Relaxed structures: PdNi4

Films of PdNi4 with (100) faces were cut to different thicknesses. Each has the bulk's composition, and bare surfaces. Indices refer to the conventional cell of the ordered crystal (C2/m). On the cubic axes of the simpler crystal in which Ni and Pd aren't told apart, (100) is of the type {211}. The in-plane lattice was held at the bulk's, and all atoms relaxed.

The (100) surface of PdNi4 (C2/m), 3.6 Å film, spin-polarized, relaxed in PBEsol (VASP):
5
Lattice="6.1641 0 0 0 2.5521 0 0 0 15.7627" pbc="T T F"
Ni 6.105 0 6.603
Ni 4.19 1.276 7.168
Pd 2.115 0 7.881
Ni 0.04 1.276 8.594
Ni 4.289 0 9.16

The (100) surface of PdNi4 (C2/m), 7.2 Å film, spin-polarized, relaxed in PBEsol (VASP):
10
Lattice="6.1641 0 0 0 2.5521 0 0 0 19.3577" pbc="T T F"
Ni 6.062 0 6.63
Ni 4.217 1.276 7.295
Pd 2.11 0 7.733
Ni 0.041 1.276 8.659
Ni 4.194 0 9.371
Ni 2.151 1.276 9.987
Ni 0.14 0 10.699
Pd 4.235 1.276 11.625
Ni 2.128 0 12.062
Ni 0.283 1.276 12.728

The (100) surface of PdNi4 (C2/m), 10.8 Å film, spin-polarized, relaxed in PBEsol (VASP):
15
Lattice="6.1641 0 0 0 2.5521 0 0 0 22.9527" pbc="T T F"
Ni 6.065 0 6.661
Ni 4.201 1.276 7.237
Pd 2.102 0 7.752
Ni 0.038 1.276 8.695
Ni 4.189 0 9.289
Ni 2.128 1.276 10.029
Ni 0.175 0 10.767
Pd 4.23 1.276 11.476
Ni 2.121 0 12.185
Ni 0.168 1.276 12.923
Ni 4.271 0 13.664
Ni 2.258 1.276 14.257
Pd 0.194 0 15.2
Ni 4.26 1.276 15.716
Ni 2.395 0 16.292
